Relaxed structures: YPt2Al3

In YPt2Al3, one Al atom in 18 was replaced by Ni or Cd. All runs used one cell of 36 atoms, in which the atoms and the lattice relaxed.

YPt2Al3 (P6/mmm), relaxed in r2SCAN:
{"group": "P6/mmm", "cell": {"a": 5.378, "c": 4.176}, "sites": [["Al", "3g", 0, 0.5, 0.5], ["Pt", "2c", "1/3", "2/3", 0], ["Y", "1a", 0, 0, 0]]}

YPt2Al3 (P6/mmm), relaxed in PBEsol:
{"group": "P6/mmm", "cell": {"a": 5.351, "c": 4.165}, "sites": [["Al", "3g", 0, 0.5, 0.5], ["Pt", "2c", "1/3", "2/3", 0], ["Y", "1a", 0, 0, 0]]}

YPt2Al3 (P6/mmm), relaxed in HSE06:
{"group": "P6/mmm", "cell": {"a": 5.371, "c": 4.178}, "sites": [["Al", "3g", 0, 0.5, 0.5], ["Pt", "2c", "1/3", "2/3", 0], ["Y", "1a", 0, 0, 0]]}

YPt2Al3 (P6/mmm), relaxed in HISS:
{"group": "P6/mmm", "cell": {"a": 5.355, "c": 4.176}, "sites": [["Al", "3g", 0, 0.5, 0.5], ["Pt", "2c", "1/3", "2/3", 0], ["Y", "1a", 0, 0, 0]]}

Ni substituting for Al in YPt2Al3 (P6/mmm), 1 in 18, relaxed in r2SCAN:
{"group": "C2/m", "cell": {"a": 16.07, "b": 9.233, "c": 9.949, "beta": 122.58}, "sites": [["Al", "2c", 0, 0, 0.5], ["Al", "4e", 0.25, 0.25, 0], ["Al", "4f", 0.25, 0.25, 0.5], ["Al", "4i", 0.1614, 0, 0], ["Al", "4i", 0.167, 0.5, 0.5029], ["Al", "8j", 0.0829, 0.2701, 0.9996], ["Al", "8j", 0.0838, 0.2496, 0.5017], ["Ni", "2b", 0, 0.5, 0], ["Pt", "8j", 0.0832, 0.1667, 0.7521], ["Pt", "8j", 0.0853, 0.3326, 0.256], ["Pt", "8j", 0.2482, 0.1674, 0.2475], ["Y", "4i", 0.0815, 0.5, 0.7484], ["Y", "4i", 0.0839, 0, 0.2524], ["Y", "4i", 0.2489, 0.5, 0.2498]]}

Ni substituting for Al in YPt2Al3 (P6/mmm), 1 in 18, relaxed in PBEsol:
{"group": "C2/m", "cell": {"a": 15.989, "b": 9.176, "c": 9.921, "beta": 122.51}, "sites": [["Al", "2c", 0, 0, 0.5], ["Al", "4e", 0.25, 0.25, 0], ["Al", "4f", 0.25, 0.25, 0.5], ["Al", "4i", 0.1599, 0, 0], ["Al", "4i", 0.1671, 0.5, 0.5033], ["Al", "8j", 0.0832, 0.2724, 0.9996], ["Al", "8j", 0.0839, 0.2496, 0.5019], ["Ni", "2b", 0, 0.5, 0], ["Pt", "8j", 0.0831, 0.1667, 0.7524], ["Pt", "8j", 0.0854, 0.3329, 0.2562], ["Pt", "8j", 0.2479, 0.1675, 0.2471], ["Y", "4i", 0.0814, 0.5, 0.7479], ["Y", "4i", 0.084, 0, 0.2528], ["Y", "4i", 0.2492, 0.5, 0.2503]]}

Ni substituting for Al in YPt2Al3 (P6/mmm), 1 in 18, relaxed in HSE06:
{"group": "C2/m", "cell": {"a": 16.021, "b": 9.219, "c": 9.953, "beta": 122.47}, "sites": [["Al", "2c", 0, 0, 0.5], ["Al", "4e", 0.25, 0.25, 0], ["Al", "4f", 0.25, 0.25, 0.5], ["Al", "4i", 0.1606, 0, 0], ["Al", "4i", 0.1667, 0.5, 0.5028], ["Al", "8j", 0.083, 0.2724, 0.9997], ["Al", "8j", 0.0838, 0.2493, 0.5016], ["Ni", "2b", 0, 0.5, 0], ["Pt", "8j", 0.0834, 0.1665, 0.7524], ["Pt", "8j", 0.0855, 0.3318, 0.2566], ["Pt", "8j", 0.2484, 0.1671, 0.2476], ["Y", "4i", 0.0811, 0.5, 0.7479], ["Y", "4i", 0.0838, 0, 0.2524], ["Y", "4i", 0.2489, 0.5, 0.2502]]}

Ni substituting for Al in YPt2Al3 (P6/mmm), 1 in 18, relaxed in HISS:
{"group": "C2/m", "cell": {"a": 15.97, "b": 9.191, "c": 9.939, "beta": 122.41}, "sites": [["Al", "2c", 0, 0, 0.5], ["Al", "4e", 0.25, 0.25, 0], ["Al", "4f", 0.25, 0.25, 0.5], ["Al", "4i", 0.1606, 0, 0], ["Al", "4i", 0.1665, 0.5, 0.5026], ["Al", "8j", 0.0829, 0.2727, 0.9998], ["Al", "8j", 0.0838, 0.2491, 0.5015], ["Ni", "2b", 0, 0.5, 0], ["Pt", "8j", 0.0835, 0.1665, 0.7523], ["Pt", "8j", 0.0857, 0.3314, 0.257], ["Pt", "8j", 0.2485, 0.1669, 0.2477], ["Y", "4i", 0.0812, 0.5, 0.7484], ["Y", "4i", 0.0837, 0, 0.252], ["Y", "4i", 0.2487, 0.5, 0.25]]}

Cd substituting for Al in YPt2Al3 (P6/mmm), 1 in 18, relaxed in r2SCAN:
{"group": "C2/m", "cell": {"a": 16.102, "b": 9.375, "c": 9.961, "beta": 122.59}, "sites": [["Al", "2c", 0, 0, 0.5], ["Al", "4e", 0.25, 0.25, 0], ["Al", "4f", 0.25, 0.25, 0.5], ["Al", "4i", 0.1649, 0.5, 0.4967], ["Al", "4i", 0.1698, 0, 0.0004], ["Al", "8j", 0.0833, 0.2462, 0.0002], ["Al", "8j", 0.0835, 0.2501, 0.5027], ["Cd", "2b", 0, 0.5, 0], ["Pt", "8j", 0.0835, 0.165, 0.7503], ["Pt", "8j", 0.0858, 0.3213, 0.2583], ["Pt", "8j", 0.2496, 0.3346, 0.7495], ["Y", "4i", 0.0821, 0.5, 0.748], ["Y", "4i", 0.0836, 0, 0.2507], ["Y", "4i", 0.2493, 0.5, 0.2496]]}

Cd substituting for Al in YPt2Al3 (P6/mmm), 1 in 18, relaxed in PBEsol:
{"group": "C2/m", "cell": {"a": 16.016, "b": 9.323, "c": 9.929, "beta": 122.51}, "sites": [["Al", "2c", 0, 0, 0.5], ["Al", "4e", 0.25, 0.25, 0], ["Al", "4f", 0.25, 0.25, 0.5], ["Al", "4i", 0.1648, 0.5, 0.4966], ["Al", "4i", 0.1697, 0, 0.0004], ["Al", "8j", 0.0834, 0.2471, 0.0002], ["Al", "8j", 0.0836, 0.2501, 0.5028], ["Cd", "2b", 0, 0.5, 0], ["Pt", "8j", 0.0834, 0.165, 0.7503], ["Pt", "8j", 0.0856, 0.3213, 0.2579], ["Pt", "8j", 0.2497, 0.3347, 0.7495], ["Y", "4i", 0.0821, 0.5, 0.7484], ["Y", "4i", 0.0837, 0, 0.251], ["Y", "4i", 0.249, 0.5, 0.2493]]}

Cd substituting for Al in YPt2Al3 (P6/mmm), 1 in 18, relaxed in HSE06:
{"group": "C2/m", "cell": {"a": 16.079, "b": 9.366, "c": 9.96, "beta": 122.53}, "sites": [["Al", "2c", 0, 0, 0.5], ["Al", "4e", 0.25, 0.25, 0], ["Al", "4f", 0.25, 0.25, 0.5], ["Al", "4i", 0.1646, 0.5, 0.4964], ["Al", "4i", 0.1702, 0, 0.0005], ["Al", "8j", 0.0833, 0.2461, 0], ["Al", "8j", 0.0834, 0.2504, 0.5027], ["Cd", "2b", 0, 0.5, 0], ["Pt", "8j", 0.0834, 0.1648, 0.7501], ["Pt", "8j", 0.0859, 0.3208, 0.2584], ["Pt", "8j", 0.2497, 0.3346, 0.7493], ["Y", "4i", 0.0823, 0.5, 0.7482], ["Y", "4i", 0.0837, 0, 0.2508], ["Y", "4i", 0.2491, 0.5, 0.2491]]}

Cd substituting for Al in YPt2Al3 (P6/mmm), 1 in 18, relaxed in HISS:
{"group": "C2/m", "cell": {"a": 16.04, "b": 9.34, "c": 9.942, "beta": 122.51}, "sites": [["Al", "2c", 0, 0, 0.5], ["Al", "4e", 0.25, 0.25, 0], ["Al", "4f", 0.25, 0.25, 0.5], ["Al", "4i", 0.1646, 0.5, 0.4965], ["Al", "4i", 0.1701, 0, 0.0003], ["Al", "8j", 0.0834, 0.2461, 0.0001], ["Al", "8j", 0.0835, 0.2503, 0.5027], ["Cd", "2b", 0, 0.5, 0], ["Pt", "8j", 0.0834, 0.1648, 0.75], ["Pt", "8j", 0.0859, 0.321, 0.2584], ["Pt", "8j", 0.2497, 0.3348, 0.7493], ["Y", "4i", 0.0823, 0.5, 0.7483], ["Y", "4i", 0.0836, 0, 0.2507], ["Y", "4i", 0.2491, 0.5, 0.249]]}
